Relaxed structures: Ti2Nb3Mo3

Biaxial strain was applied to Ti2Nb3Mo3 in the (010) plane. Positive strain is tensile. Indices refer to the conventional cell of the ordered crystal (Pmm2). On the tetragonal axes of the simpler crystal in which Ti and Mo aren't told apart, (010) is of the type {100}. The atoms and the rest of the lattice relaxed, so that the only stress is the imposed one.

Ti2Nb3Mo3 (Pmm2), relaxed in r2SCAN (VASP):
{"group": "Pmm2", "cell": {"a": 4.441, "b": 4.647, "c": 6.45}, "sites": [["Mo", "1c", 0.5, 0, 0.2483], ["Mo", "1c", 0.5, 0, 0.7536], ["Mo", "1d", 0.5, 0.5, 0.9999], ["Nb", "1a", 0, 0, 0.0005], ["Nb", "1b", 0, 0.5, 0.2402], ["Nb", "1d", 0.5, 0.5, 0.4997], ["Ti", "1a", 0, 0, 0.4982], ["Ti", "1b", 0, 0.5, 0.7596]]}

Ti2Nb3Mo3 (Pmm2), relaxed in PBE (VASP):
{"group": "Pmm2", "cell": {"a": 4.462, "b": 4.645, "c": 6.458}, "sites": [["Mo", "1c", 0.5, 0, 0.2487], ["Mo", "1c", 0.5, 0, 0.7531], ["Mo", "1d", 0.5, 0.5, 0.9996], ["Nb", "1a", 0, 0, 0.0003], ["Nb", "1b", 0, 0.5, 0.2412], ["Nb", "1d", 0.5, 0.5, 0.5001], ["Ti", "1a", 0, 0, 0.4984], ["Ti", "1b", 0, 0.5, 0.7587]]}

Ti2Nb3Mo3 (Pmm2), -1.2% biaxial strain in the (010) plane, relaxed in r2SCAN (VASP):
{"group": "Pmm2", "cell": {"a": 4.388, "b": 4.713, "c": 6.372}, "sites": [["Mo", "1c", 0.5, 0, 0.2491], ["Mo", "1c", 0.5, 0, 0.7528], ["Mo", "1d", 0.5, 0.5, 0.9994], ["Nb", "1a", 0, 0, 0.0003], ["Nb", "1b", 0, 0.5, 0.2411], ["Nb", "1d", 0.5, 0.5, 0.5003], ["Ti", "1a", 0, 0, 0.4985], ["Ti", "1b", 0, 0.5, 0.7584]]}

Ti2Nb3Mo3 (Pmm2), -1.2% biaxial strain in the (010) plane, relaxed in PBE (VASP):
{"group": "Pmm2", "cell": {"a": 4.409, "b": 4.711, "c": 6.381}, "sites": [["Mo", "1c", 0.5, 0, 0.2494], ["Mo", "1c", 0.5, 0, 0.7524], ["Mo", "1d", 0.5, 0.5, 0.9991], ["Nb", "1a", 0, 0, 0.0001], ["Nb", "1b", 0, 0.5, 0.2421], ["Nb", "1d", 0.5, 0.5, 0.5006], ["Ti", "1a", 0, 0, 0.4988], ["Ti", "1b", 0, 0.5, 0.7575]]}

Ti2Nb3Mo3 (Pmm2), +1.2% biaxial strain in the (010) plane, relaxed in r2SCAN (VASP):
{"group": "Pmm2", "cell": {"a": 4.494, "b": 4.579, "c": 6.527}, "sites": [["Mo", "1c", 0.5, 0, 0.2476], ["Mo", "1c", 0.5, 0, 0.7544], ["Mo", "1d", 0.5, 0.5, 0.0002], ["Nb", "1a", 0, 0, 0.0009], ["Nb", "1b", 0, 0.5, 0.2393], ["Nb", "1d", 0.5, 0.5, 0.4992], ["Ti", "1a", 0, 0, 0.4977], ["Ti", "1b", 0, 0.5, 0.7607]]}

Ti2Nb3Mo3 (Pmm2), +1.2% biaxial strain in the (010) plane, relaxed in PBE (VASP):
{"group": "Pmm2", "cell": {"a": 4.516, "b": 4.578, "c": 6.536}, "sites": [["Mo", "1c", 0.5, 0, 0.2479], ["Mo", "1c", 0.5, 0, 0.7538], ["Mo", "1d", 0.5, 0.5, 0.9999], ["Nb", "1a", 0, 0, 0.0006], ["Nb", "1b", 0, 0.5, 0.2406], ["Nb", "1d", 0.5, 0.5, 0.4997], ["Ti", "1a", 0, 0, 0.498], ["Ti", "1b", 0, 0.5, 0.7596]]}

Ti2Nb3Mo3 (Pmm2), +2.4% biaxial strain in the (010) plane, relaxed in r2SCAN (VASP):
{"group": "Pmm2", "cell": {"a": 4.501, "b": 4.548, "c": 6.605}, "sites": [["Mo", "1b", 0, 0.5, 0.2448], ["Mo", "1b", 0, 0.5, 0.7532], ["Mo", "1d", 0.5, 0.5, 0.9996], ["Nb", "1a", 0, 0, 0.9985], ["Nb", "1c", 0.5, 0, 0.7615], ["Nb", "1d", 0.5, 0.5, 0.5011], ["Ti", "1a", 0, 0, 0.503], ["Ti", "1c", 0.5, 0, 0.2383]]}

Ti2Nb3Mo3 (Pmm2), +2.4% biaxial strain in the (010) plane, relaxed in PBE (VASP):
{"group": "Pmm2", "cell": {"a": 4.498, "b": 4.569, "c": 6.614}, "sites": [["Mo", "1b", 0, 0.5, 0.2454], ["Mo", "1b", 0, 0.5, 0.7528], ["Mo", "1d", 0.5, 0.5, 0.9999], ["Nb", "1a", 0, 0, 0.999], ["Nb", "1c", 0.5, 0, 0.76], ["Nb", "1d", 0.5, 0.5, 0.5006], ["Ti", "1a", 0, 0, 0.5026], ["Ti", "1c", 0.5, 0, 0.2397]]}

Ti2Nb3Mo3 (Pmm2), +2.4% biaxial strain in the (010) plane, other dimensions held, relaxed in r2SCAN (VASP):
{"group": "Pmm2", "cell": {"a": 4.548, "b": 4.647, "c": 6.605}, "sites": [["Mo", "1c", 0.5, 0, 0.247], ["Mo", "1c", 0.5, 0, 0.7553], ["Mo", "1d", 0.5, 0.5, 0.0007], ["Nb", "1a", 0, 0, 0.0013], ["Nb", "1b", 0, 0.5, 0.2374], ["Nb", "1d", 0.5, 0.5, 0.4985], ["Ti", "1a", 0, 0, 0.4972], ["Ti", "1b", 0, 0.5, 0.7625]]}

Ti2Nb3Mo3 (Pmm2), +2.4% biaxial strain in the (010) plane, other dimensions held, relaxed in PBE (VASP):
{"group": "Pmm2", "cell": {"a": 4.569, "b": 4.645, "c": 6.614}, "sites": [["Mo", "1c", 0.5, 0, 0.2473], ["Mo", "1c", 0.5, 0, 0.7547], ["Mo", "1d", 0.5, 0.5, 0.0003], ["Nb", "1a", 0, 0, 0.001], ["Nb", "1b", 0, 0.5, 0.2389], ["Nb", "1d", 0.5, 0.5, 0.4991], ["Ti", "1a", 0, 0, 0.4975], ["Ti", "1b", 0, 0.5, 0.7612]]}
